Computed properties of CaNiCl6 (R-3)

CaNiCl6 was built from CaNiF6 (R-3) by replacing F by Cl.

Method
We optimised the atoms and lattice with plane-wave HSE06 in VASP, keeping the symmetry. For comparison we relaxed it with r2SCAN (VASP), local-orbital PBEsol+U (SIESTA; U = 5 eV on Ni 3d) and the machine-learned potential PET-OMAD-S.

Computing times, on virtual CPUs of a shared AMD EPYC server
Method | k-points | One run
HSE06 (VASP) | 2×2×2 | not given
r2SCAN (VASP) | 5×5×5 | not given
PBEsol+U (SIESTA) | 5×5×5 | 87 s on 2 CPUs
r2SCAN+rVV10 (VASP) | 5×5×5 | not given
HSE12s (VASP) | 3×3×3 | not given
PET-OMAD-S | n/a | under 1 s on 1 CPU
One run is the wall time to compute the 8-atom cell from scratch, at fixed geometry with those k-points, plus any analysis of its bands, orbitals and charges, which differs between methods. Semilocal runs correct the energies, forces and stresses of HSE06 (VASP) and HSE12s (VASP) for a coarse k-mesh, and a single run's time leaves them out.

The properties listed below are for a state with no moment on Ni. The HSE06 k-mesh is coarse, which can put its gap about 0.1 eV off.

Structure
The crystal is trigonal (R-3). Its primitive cell in fractional coordinates:
a, b, c = 6.72, 6.72, 6.72 Å; α, β, γ = 54.84°, 54.84°, 54.84°
Cl 0.8812 0.2976 0.5451
Cl 0.1188 0.7024 0.4549
Cl 0.2976 0.5451 0.8812
Cl 0.7024 0.4549 0.1188
Cl 0.5451 0.8812 0.2976
Cl 0.4549 0.1188 0.7024
Ca 0 0 0
Ni 0.5 0.5 0.5

Ca has 6 Cl at 2.81 Å; Ni has 6 Cl at 2.22 Å.

Stability
At 0 K, PBEsol in the program VASP finds no imaginary vibration at the zone centre.

Properties
Band gap (eV): HSE06 gives 1.88, r2SCAN gives 0.85, PBEsol+U gives 0.66
Formation energy (eV/atom): HSE06 gives −1.108, r2SCAN gives −1.271
Volume per atom (Å³): HSE06 gives 23.60, r2SCAN gives 23.00, PBEsol+U gives 21.44, PET-OMAD-S gives 22.15
Bulk modulus (GPa): HSE06 gives 25, r2SCAN gives 31, PBEsol+U gives 43, PET-OMAD-S gives 30
Harmonic-mean electron mass (m_e): r2SCAN gives 2.884
Shear modulus (GPa): HSE06 gives 13, r2SCAN gives 14, PBEsol+U gives 13, PET-OMAD-S gives 11

In HSE06 the gap is indirect; the conduction edge is mainly Ni d and Cl p.